Relaxed structures: Pt8S4SbSe11

A second Sb atom was put on Se sites at different distances from the first, in Sb-doped Pt2SSe3. All runs used one cell of 24 atoms, in which the atoms and the lattice relaxed.

Pt8S4SbSe11 (P3m1), relaxed in PBE+D3(BJ):
{"group": "P3m1", "cell": {"a": 7.479, "c": 9.559}, "sites": [["Pt", "1c", "2/3", "1/3", 0.5039], ["Pt", "1c", "2/3", "1/3", 0.9901], ["Pt", "3d", 0.1668, 0.3335, 0.9911], ["Pt", "3d", 0.1694, 0.3388, 0.5059], ["S", "1a", 0, 0, 0.8698], ["S", "3d", 0.0019, 0.5009, 0.87], ["Sb", "1a", 0, 0, 0.3522], ["Se", "1b", "1/3", "2/3", 0.1248], ["Se", "1b", "1/3", "2/3", 0.6596], ["Se", "3d", 0.0023, 0.5011, 0.3708], ["Se", "3d", 0.3311, 0.1655, 0.6374], ["Se", "3d", 0.3318, 0.1659, 0.1247]]}

Pt4S2SbSe5 (Cm), close pair, relaxed in PBE+D3(BJ):
{"group": "Cm", "cell": {"a": 12.96, "b": 7.52, "c": 9.638, "beta": 90.02}, "sites": [["Pt", "2a", 0.3291, 0.5, 0.5072], ["Pt", "2a", 0.3319, 0, 0.5053], ["Pt", "2a", 0.3349, 0.5, 0.99], ["Pt", "2a", 0.3367, 0, 0.9879], ["Pt", "4b", 0.0831, 0.2542, 0.5077], ["Pt", "4b", 0.0841, 0.253, 0.9879], ["S", "2a", 0.0013, 0.5, 0.8523], ["S", "2a", 0.0035, 0, 0.8727], ["S", "4b", 0.2507, 0.2487, 0.873], ["Sb", "2a", 0.1675, 0, 0.1394], ["Sb", "2a", 0.4992, 0.5, 0.3571], ["Se", "2a", 0.0001, 0.5, 0.3727], ["Se", "2a", 0.1639, 0, 0.6381], ["Se", "2a", 0.1644, 0.5, 0.6579], ["Se", "2a", 0.1664, 0.5, 0.1201], ["Se", "4b", 0.2479, 0.2503, 0.373], ["Se", "4b", 0.4157, 0.2503, 0.6379], ["Se", "4b", 0.4191, 0.2493, 0.1201]]}

Pt4S2SbSe5 (Pm), middle pair, relaxed in PBE+D3(BJ):
{"group": "Pm", "cell": {"a": 6.52, "b": 3.732, "c": 9.584, "beta": 90.06}, "sites": [["Pt", "1a", 0.3352, 0, 0.0109], ["Pt", "1a", 0.337, 0, 0.4937], ["Pt", "1b", 0.8251, 0.5, 0.4911], ["Pt", "1b", 0.8349, 0.5, 0.0099], ["S", "1a", 0.0011, 0, 0.1308], ["S", "1b", 0.5046, 0.5, 0.1308], ["Sb", "1a", 0.9989, 0, 0.6455], ["Se", "1a", 0.6653, 0, 0.3426], ["Se", "1a", 0.6686, 0, 0.8766], ["Se", "1b", 0.1617, 0.5, 0.3649], ["Se", "1b", 0.1657, 0.5, 0.8768], ["Se", "1b", 0.502, 0.5, 0.6264]]}

Pt4S2SbSe5 (P3m1), far pair, relaxed in PBE+D3(BJ):
{"group": "P3m1", "cell": {"a": 7.513, "c": 9.569}, "sites": [["Pt", "1c", "2/3", "1/3", 0.5049], ["Pt", "1c", "2/3", "1/3", 0.9903], ["Pt", "3d", 0.1649, 0.3299, 0.9885], ["Pt", "3d", 0.1692, 0.3385, 0.5069], ["S", "1a", 0, 0, 0.8492], ["S", "3d", 0.0054, 0.5027, 0.8735], ["Sb", "1a", 0, 0, 0.3533], ["Sb", "1b", "1/3", "2/3", 0.1429], ["Se", "1b", "1/3", "2/3", 0.6599], ["Se", "3d", 0.0038, 0.5019, 0.3727], ["Se", "3d", 0.3281, 0.1641, 0.1206], ["Se", "3d", 0.3292, 0.1646, 0.6377]]}
